Crystal record: In2Sb4S8ClF (Cm)

In2Sb4S8ClF was derived from InSb2S4F (C2/m) by replacing 50% of the F by Cl in an ordered pattern.

The geometry is from r2SCAN+D3(BJ) (VASP, 520 eV cutoff) under symmetry constraints. Single-point runs followed with the hybrid HSE06+D3(BJ) (VASP).

Computing times, on virtual CPUs of a shared Intel Xeon server
Method | k-points | One run
r2SCAN+D3(BJ) (VASP) | 7×7×7 | not given
r2SCAN+D3(BJ) (GPAW) | 7×7×7 | 68 min on 8 CPUs
r2SCAN+D4 (VASP) | 7×7×7 | not given
PBE0 (VASP) | 4×4×4 | not given
HSE06+D3(BJ) (VASP) | 4×4×4 | not given
One run is the wall time to compute the 16-atom cell from scratch, at fixed geometry with those k-points, plus any analysis of its bands, orbitals and charges, which differs between methods.

Spin-orbit coupling is left out of the properties listed below, though the crystal holds Sb. The formation energy's elemental references include the S8 molecule.

The crystal is monoclinic (Cm). Its primitive cell in extended XYZ format, in Å:
16
Lattice="0 -3.8056 0 -9.9263 1.9028 0.0617 -4.615 1.9028 -10.0643" pbc="T T T"
Cl -9.2 0 -5.238
F -4.87 0 -5.076
S -5.096 -1.903 -7.792
S -9.528 1.903 -2.144
S -5.616 -1.903 -1.3
S -8.974 1.903 -8.639
S -2.466 -1.903 -3.476
S -12.116 1.903 -6.538
S -1.868 -1.903 -0.144
S -12.73 1.903 -9.807
In -3.762 -1.903 -5.631
In -10.879 1.903 -4.354
Sb -11.065 0 -8.995
Sb -3.546 0 -0.93
Sb -6.817 0 -7.756
Sb -7.798 0 -2.2

At 0 K, the machine-learned potential SevenNet-0+D3(BJ) finds no imaginary vibration in a supercell of 64 atoms. Its r2SCAN+D3(BJ) energy of mixing from InSb2S4F and InSb2S4Cl in the C2/m structure is +3 meV/atom.

Band gap (eV): r2SCAN+D3(BJ) gives 1.71, HSE06+D3(BJ) gives 2.14
Formation energy (eV/atom): r2SCAN+D3(BJ) gives −0.743
Volume per atom (Å³): r2SCAN+D3(BJ) gives 23.83
Harmonic-mean electron mass (m_e): r2SCAN+D3(BJ) gives 0.351

In r2SCAN+D3(BJ) the gap is indirect; the valence edge is mainly S p and Sb s. PBE0 typically makes a semiconductor's gap 0.5 eV too wide. The hybrid PBE0 in the program VASP disagrees on the band gap, giving 2.74 eV.